Computed properties of WCoGe (P63/mmc)

WCoGe was built from CrCoGe (P63/mmc) by replacing Cr by W.

Method
We optimised the atoms and lattice with plane-wave r2SCAN in our DFT code, keeping the symmetry. For comparison we relaxed it with the hybrid HSE06 (our DFT code) and PBEsol (our DFT code).

Computing times, on virtual CPUs of a shared AMD EPYC server
Method | k-points | One run
r2SCAN (our DFT code) | 11×11×8 | 36 s on 1 CPU
r2SCAN (VASP) | 11×11×8 | not given
PBEsol (our DFT code) | 11×11×8 | 23 s on 1 CPU
r2SCAN+rVV10 (VASP) | 11×11×8 | not given
TM (VASP) | 11×11×8 | not given
HSE06 (our DFT code) | 9×9×7 | 32 s on 6 CPUs
PBEsol+DMFT (w2dynamics) | 16×16×10 | not given
One run is the wall time to compute the 6-atom cell from scratch, at fixed geometry with those k-points, plus any analysis of its bands, orbitals and charges, which differs between methods. DMFT's k-points and times are for primitive cells, which can have fewer atoms, and one run covers its bands and all the iterations of its loop.

A machine-learned potential finds that this structure, once disturbed, distorts and gains at least 37 meV per atom. The properties listed below are for a state with no moment on Co. HSE06 tends to make a metal's bands too wide and its moments too large, so a GGA is often nearer to measurement. The density of states is a broadened average over interpolated bands, and can be 20% or more from the value at the Fermi level itself.

Structure
The crystal is hexagonal (P63/mmc). Its primitive cell in fractional coordinates:
a, b, c = 4.132, 4.132, 5.346 Å; α, β, γ = 90°, 90°, 120°
W 0 0 0
W 0 0 0.5
Co 0.3333 0.6667 0.25
Co 0.6667 0.3333 0.75
Ge 0.3333 0.6667 0.75
Ge 0.6667 0.3333 0.25

Properties
Formation energy (eV/atom): r2SCAN gives 0.204, HSE06 gives 0.338, PBEsol gives 0.017
Volume per atom (Å³): r2SCAN gives 13.18, HSE06 gives 13.03, PBEsol gives 13.06
Bulk modulus (GPa): HSE06 gives 268, PBEsol gives 258
Density of states at E_F (states/eV per atom): r2SCAN gives 0.86, HSE06 gives 0.55, PBEsol gives 0.92
Shear modulus (GPa): HSE06 gives 83, PBEsol gives 79
Debye temperature from elasticity (K): HSE06 gives 354, PBEsol gives 347

It has no band gap in r2SCAN, and the states at the Fermi level are mainly Co d and W d. It has none in HSE06 either. Dynamical mean-field theory (PBEsol+DMFT in w2dynamics; U = 7.3 eV and J = 0.88 eV on Co d) describes the paramagnet at 600 K. Such results depend on U and J. The paramagnet is a Fermi liquid. It has a mass enhancement of 1.2 and no large unscreened d moment.

Stability
At 0 K, r2SCAN finds it unstable, with imaginary vibration at the zone centre (down to 116i cm⁻¹). In r2SCAN it is unstable against its elements.